Tetragonal TaPb2SiGe4 from first principles

This crystal was derived from SnGe (F-43m; itself made from Ge by substitution) by replacing 25% of the Sn by Si in an ordered pattern, then replacing Sn by Pb, then replacing 33.3% of the Pb by Ta in an ordered pattern.

PBE: plane-wave DFT (our DFT code), gave the structure
PET-OMat-S: machine-learned potential, relaxed for itself
r2SCAN: meta-GGA DFT (our DFT code), relaxed for itself
PBEsol: plane-wave DFT (GPAW), relaxed for itself

Computing times, on virtual CPUs of a shared Intel Xeon (Granite Rapids) server
Method | k-points | One run
PBE (our DFT code) | 6×6×6 | 2.1 min on 1 CPU
PBEsol (GPAW) | 6×6×6 | not given
r2SCAN (our DFT code) | 6×6×6 | 81 s on 1 CPU
PET-OMat-S | n/a | under 1 s on 1 CPU
One run is the wall time to compute the 8-atom cell from scratch, at fixed geometry with those k-points, plus any analysis of its bands, orbitals and charges, which differs between methods.

The density of states is a broadened average over interpolated bands, and can be 20% or more from the value at the Fermi level itself. The orbitals' densities at the program's own Fermi level add up to more than the PBE density of states. Two such values in three are over 10% too low, and some by half.

data_TaPb2SiGe4
_symmetry_space_group_name_H-M 'P-42m'
_symmetry_Int_Tables_number 111
_cell_length_a 6.153
_cell_length_b 6.153
_cell_length_c 5.936
_cell_angle_alpha 90
_cell_angle_beta 90
_cell_angle_gamma 90
loop_
_atom_site_label
_atom_site_fract_x
_atom_site_fract_y
_atom_site_fract_z
Ge1 0.2429 0.7571 0.2067
Si1 0 0 0
Ta1 0.5 0.5 0
Pb1 0 0.5 0.5

Formation energy (eV/atom): PBE gives 0.470, PET-OMat-S gives 0.441, r2SCAN gives 0.452, PBEsol gives 0.494
Volume per atom (Å³): PBE gives 28.09, PET-OMat-S gives 28.20, r2SCAN gives 27.15, PBEsol gives 26.82
Density of states within 0.4 eV of E_F (states/eV per atom): PBE gives 0.50, r2SCAN gives 0.41, PBEsol gives 0.47

It has no band gap in PBE.

At 0 K, PBE finds a vibration that is very soft or unstable, though local-orbital PBE in the program CP2K finds no imaginary vibration at the zone centre. In PBE it is unstable against its elements.